Co4Ti3Al (Im-3m)

This crystal was built from NiAl (Pm-3m) by replacing 75% of the Al by Ti in an ordered pattern, then replacing Ni by Co.

Method
GPAW relaxed the cell in PBEsol, with GPAW's PBE PAW data sets, plane waves to 650 eV, Gaussian smearing of 0.1 eV. That geometry also served for LDA (VASP). A copy was also relaxed with the machine-learned potential MACE-MPA-0.

Computing times, on virtual CPUs of a shared server
Method | k-points | One run
PBEsol (GPAW) | 9×9×9 | 1.7 min on 6 CPUs
LDA (VASP) | 9×9×9 | not given
MACE-MPA-0 | n/a | under 1 s on 1 CPU
One run is the wall time to compute the 8-atom cell from scratch, at fixed geometry with those k-points, plus any analysis of its bands, orbitals and charges, which differs between methods.

The density of states is a broadened average over interpolated bands, and can be 20% or more from the value at the Fermi level itself. Bulk Co4Ti3Al was computed with parallel spins. At its relaxed geometry under PBEsol, one antiparallel start ends within 15 meV per magnetic atom, so the true order is left open.

Structure
The crystal is cubic (Im-3m). Its primitive cell in POSCAR format:
Co4Ti3Al
1.0
2.9144 2.9144 2.9144
-2.9144 2.9144 -2.9144
-2.9144 -2.9144 2.9144
Ti Al Co
3 1 4
Direct
0.5 0 0
0.5 0.5 0.5
0 0 0.5
0 0.5 0
0 0 0
0 0.5 0.5
0.5 0 0.5
0.5 0.5 0

Properties
Property | PBEsol | MACE-MPA-0 | LDA
Formation energy (eV/atom) | −0.488 | −0.472 | n/a
Spin moment per atom (μB) | 0.26 | n/a | 0.13
Volume per atom (Å³) | 12.38 | 12.72 | n/a
Bulk modulus (GPa) | n/a | 165 | n/a
Density of states at E_F (states/eV per atom) | 0.85 | n/a | 1.11

It has no band gap in PBEsol, and the states at the Fermi level are mainly Co d and Ti d.

Stability
At 0 K, MACE-MPA-0 finds no imaginary vibration in a supercell of 64 atoms.